Relaxed structures: TaNb4Mn5

Films of TaNb4Mn5 with (101) faces were cut to different thicknesses. Each has the bulk's composition, and bare surfaces. Indices refer to the conventional cell of the ordered crystal (P4/mmm). On the cubic axes of the simpler crystal in which Nb and Ta aren't told apart, (101) is of the type {510}. The in-plane lattice was held at the bulk's, and all atoms relaxed.

The (101) surface of TaNb4Mn5 (P4/mmm), 5.9 Å film, relaxed in r2SCAN:
20
Lattice="15.5571 0 0 0 3.049 0 0 0 18.3414" pbc="T T F"
Mn 0.989 1.524 6.631
Nb 8.799 0 6.73
Mn 4.19 1.524 7.15
Nb 11.804 0 7.353
Ta 14.929 0 7.66
Mn 7.404 1.524 7.791
Nb 2.379 0 8.016
Mn 10.2 1.524 8.398
Nb 5.399 0 8.573
Mn 13.134 1.524 8.903
Mn 0.631 1.524 9.438
Nb 8.366 0 9.768
Mn 3.565 1.524 9.943
Nb 11.386 0 10.325
Mn 6.361 1.524 10.551
Ta 14.394 0 10.681
Nb 1.961 0 10.988
Mn 9.575 1.524 11.191
Nb 4.966 0 11.611
Mn 12.776 1.524 11.71

The (101) surface of TaNb4Mn5 (P4/mmm), 5.9 Å film, relaxed in PBEsol:
20
Lattice="15.4416 0 0 0 3.0258 0 0 0 18.3414" pbc="T T F"
Nb 8.753 0 6.734
Mn 0.957 1.513 6.688
Mn 4.18 1.513 7.171
Nb 11.678 0 7.362
Ta 14.766 0 7.67
Mn 7.37 1.513 7.791
Nb 2.358 0 8.016
Mn 10.118 1.513 8.437
Nb 5.367 0 8.578
Mn 13.037 1.513 8.914
Mn 0.626 1.513 9.428
Nb 8.296 0 9.763
Mn 3.545 1.513 9.905
Nb 11.305 0 10.326
Mn 6.292 1.513 10.551
Ta 14.339 0 10.671
Nb 1.985 0 10.979
Mn 9.483 1.513 11.17
Nb 4.91 0 11.607
Mn 12.706 1.513 11.653

The (101) surface of TaNb4Mn5 (P4/mmm), 8.9 Å film, relaxed in r2SCAN:
30
Lattice="15.5571 0 0 0 3.049 0 0 0 21.3085" pbc="T T F"
Nb 8.795 0 6.62
Mn 1.064 1.524 6.665
Nb 11.854 0 7.257
Mn 4.232 1.524 7.254
Ta 14.958 0 7.628
Mn 7.388 1.524 7.724
Nb 2.395 0 8.12
Mn 10.185 1.524 8.308
Nb 5.405 0 8.699
Mn 13.11 1.524 8.864
Mn 0.549 1.524 9.426
Nb 8.375 0 9.599
Mn 3.577 1.524 10.011
Nb 11.369 0 10.181
Ta 14.362 0 10.654
Mn 6.584 1.524 10.654
Nb 1.799 0 11.127
Mn 9.591 1.524 11.298
Nb 4.793 0 11.71
Mn 12.619 1.524 11.882
Mn 0.057 1.524 12.444
Nb 7.762 0 12.609
Mn 2.983 1.524 13.001
Nb 10.772 0 13.188
Mn 5.78 1.524 13.585
Ta 13.767 0 13.681
Nb 1.314 0 14.052
Mn 8.936 1.524 14.055
Mn 12.104 1.524 14.643
Nb 4.373 0 14.689

The (101) surface of TaNb4Mn5 (P4/mmm), 8.9 Å film, relaxed in PBEsol:
30
Lattice="15.4416 0 0 0 3.0258 0 0 0 21.3085" pbc="T T F"
Nb 8.768 0 6.659
Mn 1.061 1.513 6.736
Nb 11.766 0 7.257
Mn 4.223 1.513 7.301
Ta 14.814 0 7.644
Mn 7.333 1.513 7.724
Nb 2.379 0 8.152
Mn 10.105 1.513 8.337
Nb 5.382 0 8.731
Mn 13.015 1.513 8.88
Mn 0.543 1.513 9.434
Nb 8.324 0 9.599
Mn 3.558 1.513 10.011
Nb 11.288 0 10.183
Ta 14.256 0 10.654
Mn 6.535 1.513 10.654
Nb 1.782 0 11.126
Mn 9.512 1.513 11.298
Nb 4.747 0 11.709
Mn 12.527 1.513 11.875
Mn 0.055 1.513 12.429
Nb 7.688 0 12.577
Mn 2.965 1.513 12.971
Nb 10.691 0 13.157
Mn 5.737 1.513 13.584
Ta 13.698 0 13.664
Mn 8.847 1.513 14.007
Nb 1.304 0 14.051
Nb 4.302 0 14.649
Mn 12.009 1.513 14.573
